Relaxed structures: SrZn2P2

Films of SrZn2P2 were cut with (100) or (101) faces. Each has the bulk's composition, and bare surfaces. Indices refer to the conventional cell of the ordered crystal (I4/mmm). The in-plane lattice was held at the bulk's, and all atoms relaxed.

SrZn2P2 (I4/mmm), relaxed in r2SCAN+D4:
{"group": "I4/mmm", "cell": {"a": 3.91, "c": 12.928}, "sites": [["P", "4e", 0, 0, 0.3646], ["Sr", "2a", 0, 0, 0], ["Zn", "4d", 0, 0.5, 0.25]]}

The (100) surface of SrZn2P2 (I4/mmm), 11.7 Å film, relaxed in HSE06:
30
Lattice="12.9971 0 0 0 3.9465 0 0 0 22.733" pbc="T T F"
P 2.091 1.973 6.205
P 10.906 1.973 6.205
Zn 3.236 0 6.525
Zn 9.761 0 6.525
Sr 6.499 1.973 7.089
Sr 0 0 7.382
Zn 3.167 1.973 8.404
Zn 9.83 1.973 8.404
P 4.761 0 8.451
P 8.236 0 8.451
Zn 3.207 0 10.409
Zn 9.79 0 10.409
P 1.774 1.973 10.362
P 11.224 1.973 10.362
Sr 6.499 1.973 10.792
Sr 0 0 11.941
Zn 3.292 1.973 12.324
Zn 9.705 1.973 12.324
P 4.725 0 12.371
P 8.272 0 12.371
Zn 3.331 0 14.329
Zn 9.666 0 14.329
P 1.738 1.973 14.282
P 11.259 1.973 14.282
Sr 6.499 1.973 15.351
Sr 0 0 15.644
Zn 3.263 1.973 16.208
Zn 9.734 1.973 16.208
P 4.408 0 16.528
P 8.589 0 16.528

The (100) surface of SrZn2P2 (I4/mmm), 11.7 Å film, relaxed in PBEsol:
30
Lattice="12.744 0 0 0 3.8932 0 0 0 22.733" pbc="T T F"
P 1.99 1.947 6.319
P 10.754 1.947 6.319
Zn 3.142 0 6.64
Zn 9.602 0 6.64
Sr 6.372 1.947 7.045
Sr 0 0 7.77
P 4.711 0 8.516
P 8.033 0 8.516
Zn 3.13 1.947 8.458
Zn 9.614 1.947 8.458
Zn 3.15 0 10.417
Zn 9.594 0 10.417
P 1.703 1.947 10.374
P 11.041 1.947 10.374
Sr 6.372 1.947 10.673
Sr 0 0 12.06
Zn 3.222 1.947 12.316
Zn 9.522 1.947 12.316
P 4.669 0 12.359
P 8.075 0 12.359
P 1.661 1.947 14.217
P 11.083 1.947 14.217
Zn 3.242 0 14.275
Zn 9.502 0 14.275
Sr 6.372 1.947 14.963
Sr 0 0 15.688
Zn 3.23 1.947 16.093
Zn 9.514 1.947 16.093
P 4.382 0 16.414
P 8.363 0 16.414

The (100) surface of SrZn2P2 (I4/mmm), 11.7 Å film, relaxed in r2SCAN:
30
Lattice="12.9901 0 0 0 3.9254 0 0 0 22.733" pbc="T T F"
P 2.085 1.963 6.261
P 10.905 1.963 6.261
Zn 3.214 0 6.599
Zn 9.776 0 6.599
Sr 6.495 1.963 7.061
Sr 0 0 7.548
Zn 3.187 1.963 8.43
Zn 9.803 1.963 8.43
P 4.766 0 8.484
P 8.224 0 8.484
Zn 3.211 0 10.414
Zn 9.779 0 10.414
P 1.78 1.963 10.36
P 11.21 1.963 10.36
Sr 6.495 1.963 10.748
Sr 0 0 11.985
Zn 3.284 1.963 12.319
Zn 9.706 1.963 12.319
P 4.715 0 12.373
P 8.275 0 12.373
P 1.729 1.963 14.249
P 11.261 1.963 14.249
Zn 3.308 0 14.303
Zn 9.682 0 14.303
Sr 6.495 1.963 15.185
Sr 0 0 15.672
Zn 3.281 1.963 16.134
Zn 9.709 1.963 16.134
P 4.41 0 16.472
P 8.58 0 16.472

The (101) surface of SrZn2P2 (I4/mmm), 11.2 Å film, relaxed in HSE06:
15
Lattice="3.9465 0 0 -1.9732 6.7915 0 0 0 23.1785" pbc="T T F"
P 0 6.237 6.457
Zn 1.973 5.054 6.751
Sr 0 1.3 7.96
Zn 0 5.089 8.624
P 1.973 3.609 8.858
P 1.973 0.16 10.357
Zn 1.973 5.435 10.581
Sr 0 2.319 11.589
Zn 0 5.994 12.598
P 1.973 4.478 12.822
P 1.973 1.029 14.32
Zn 1.973 6.341 14.555
Sr 0 3.338 15.218
Zn 0 6.375 16.427
P 1.973 5.192 16.721

The (101) surface of SrZn2P2 (I4/mmm), 11.2 Å film, relaxed in PBEsol:
15
Lattice="3.8932 0 0 -1.9466 6.6627 0 0 0 23.1785" pbc="T T F"
P 0 5.97 6.521
Zn 1.947 4.808 6.904
Sr 0 1.177 8.005
Zn 0 4.909 8.716
P 1.947 3.424 8.989
P 1.947 0.134 10.338
Zn 1.947 5.306 10.603
Sr 0 2.275 11.589
Zn 0 5.907 12.576
P 1.947 4.416 12.84
P 1.947 1.126 14.19
Zn 1.947 6.304 14.463
Sr 0 3.372 15.174
Zn 0 6.404 16.274
P 1.947 5.243 16.658

The (101) surface of SrZn2P2 (I4/mmm), 11.2 Å film, relaxed in r2SCAN:
15
Lattice="3.9254 0 0 -1.9627 6.7851 0 0 0 23.1785" pbc="T T F"
P 0 6.153 6.486
Zn 1.963 5 6.841
Sr 0 1.271 7.962
Zn 0 5.053 8.669
P 1.963 3.573 8.916
P 1.963 0.133 10.352
Zn 1.963 5.424 10.59
Sr 0 2.317 11.589
Zn 0 5.995 12.588
P 1.963 4.5 12.826
P 1.963 1.06 14.262
Zn 1.963 6.366 14.51
Sr 0 3.362 15.216
Zn 0 6.419 16.338
P 1.963 5.266 16.692

The (101) surface of SrZn2P2 (I4/mmm), 11.2 Å film, relaxed in r2SCAN+D4:
15
Lattice="3.9097 0 0 -1.9548 6.7532 0 0 0 23.1785" pbc="T T F"
P 0 6.108 6.498
Zn 1.955 4.953 6.861
Sr 0 1.259 7.969
Zn 0 5.021 8.685
P 1.955 3.54 8.939
P 1.955 0.135 10.351
Zn 1.955 5.397 10.597
Sr 0 2.306 11.589
Zn 0 5.967 12.582
P 1.955 4.477 12.828
P 1.955 1.071 14.239
Zn 1.955 6.343 14.494
Sr 0 3.353 15.21
Zn 0 6.412 16.318
P 1.955 5.257 16.681
